Relaxed structures: In4GaP5

In In4GaP5, every P atom was replaced by N, As or Sb. Each began in the structure of In4GaP5, and the atoms and the lattice relaxed within its symmetry.

In4GaP5 (Imm2), relaxed in r2SCAN:
{"group": "Imm2", "cell": {"a": 4.107, "b": 20.575, "c": 5.817}, "sites": [["Ga", "2a", 0, 0, 0.0039], ["In", "4d", 0, 0.1973, 0.9983], ["In", "4d", 0, 0.4038, 0.0012], ["P", "2b", 0, 0.5, 0.2808], ["P", "4d", 0, 0.0936, 0.2413], ["P", "4d", 0, 0.3002, 0.2418]]}

In4GaN5 (Imm2), relaxed in r2SCAN:
{"group": "Imm2", "cell": {"a": 3.453, "b": 17.362, "c": 4.897}, "sites": [["Ga", "2a", 0, 0, 0.0055], ["In", "4d", 0, 0.1969, 0.9993], ["In", "4d", 0, 0.4046, 0.0013], ["N", "2b", 0, 0.5, 0.2904], ["N", "4d", 0, 0.0916, 0.2371], ["N", "4d", 0, 0.3005, 0.2393]]}

In4GaAs5 (Imm2), relaxed in r2SCAN:
{"group": "Imm2", "cell": {"a": 4.255, "b": 21.296, "c": 6.019}, "sites": [["As", "2b", 0, 0.5, 0.2795], ["As", "4d", 0, 0.094, 0.2421], ["As", "4d", 0, 0.3002, 0.242], ["Ga", "2a", 0, 0, 0.0039], ["In", "4d", 0, 0.1973, 0.9979], ["In", "4d", 0, 0.4036, 0.0012]]}

In4GaSb5 (Imm2), relaxed in r2SCAN:
{"group": "Imm2", "cell": {"a": 4.577, "b": 22.886, "c": 6.468}, "sites": [["Ga", "2a", 0, 0, 0.0026], ["In", "4d", 0, 0.1974, 0.9982], ["In", "4d", 0, 0.4032, 0.0011], ["Sb", "2b", 0, 0.5, 0.2761], ["Sb", "4d", 0, 0.0945, 0.2434], ["Sb", "4d", 0, 0.3, 0.2429]]}

In4GaAs5 (Imm2), held on the lattice of In4GaP5, relaxed in r2SCAN:
{"group": "Imm2", "cell": {"a": 4.107, "b": 20.575, "c": 5.817}, "sites": [["As", "2b", 0, 0.5, 0.2812], ["As", "4d", 0, 0.0934, 0.2421], ["As", "4d", 0, 0.3, 0.241], ["Ga", "2a", 0, 0, 0.0013], ["In", "4d", 0, 0.1967, 0.999], ["In", "4d", 0, 0.4038, 0.0017]]}
